Tetragonal Fe2RbSe2 from first principles

This crystal was derived from Fe2TlSe2 (I4/mmm) by replacing Tl by K, then replacing K by Rb.

We optimised the atoms and lattice with plane-wave PBEsol in VASP, keeping the symmetry. We then ran the hybrid HSE06 (VASP) and r2SCAN (VASP) on the result. For comparison we relaxed it with the machine-learned potential PET-OMat-S.

Computing times, on virtual CPUs of a shared Intel Xeon server
Method | k-points | One run
PBEsol (VASP) | 11×11×11 | not given
r2SCAN (VASP) | 11×11×11 | not given
HSE06 (VASP) | 6×6×6 | not given
PET-OMat-S | n/a | under 1 s on 1 CPU
PBEsol+DMFT (w2dynamics) | 10×10×10 | 11 min on 8 CPUs
One run is the wall time to compute the 5-atom cell from scratch, at fixed geometry with those k-points, plus any analysis of its bands, orbitals and charges, which differs between methods. DMFT's k-points and times are for primitive cells, which can have fewer atoms, and one run covers its bands and all the iterations of its loop.

The density of states is a broadened average over interpolated bands, and can be 20% or more from the value at the Fermi level itself. Bulk Fe2RbSe2 (Fe2RbSe2) was computed with parallel spins. At its relaxed geometry under PBEsol, one antiparallel start ends about 135 meV per magnetic atom higher, and no other order was tried. The k-mesh alone can make changes of about 3% in the density of states, so its trend here is hardly resolved.

The crystal is tetragonal (I4/mmm). Its primitive cell in fractional coordinates:
a, b, c = 3.71, 3.71, 7.994 Å; α, β, γ = 103.42°, 76.58°, 90°
Fe 0.75 0.75 0.5
Fe 0.25 0.25 0.5
Se 0.3554 0.6446 0.2892
Se 0.6446 0.3554 0.7108
Rb 0 0 0

At 0 K, PET-OMat-S finds no imaginary vibration in a supercell of 20 atoms.

Property | Method and value
Formation energy (eV/atom) | PBEsol gives −0.478, PET-OMat-S gives −0.456
Spin moment per atom (μB) | PBEsol gives 1.15, HSE06 gives 1.40, r2SCAN gives 1.32
Volume per atom (Å³) | PBEsol gives 20.78, PET-OMat-S gives 22.27
Bulk modulus (GPa) | PET-OMat-S gives 22
Density of states within 0.4 eV of E_F (states/eV per atom) | PBEsol gives 0.65, r2SCAN gives 0.63

It has no band gap in PBEsol, and the states at the Fermi level are mainly Fe d. Dynamical mean-field theory (PBEsol+DMFT in w2dynamics; U = 6.6 eV and J = 0.82 eV on Fe d; a static U of 3 eV on Se p) describes the paramagnet at 600 K. Such results depend on U and J, and some true Mott insulators stay metals. The paramagnet is a bad metal, in which d electrons of Fe scatter too strongly to form quasiparticles, so it has no mass enhancement. It has unscreened d moments of up to 2.6 μB.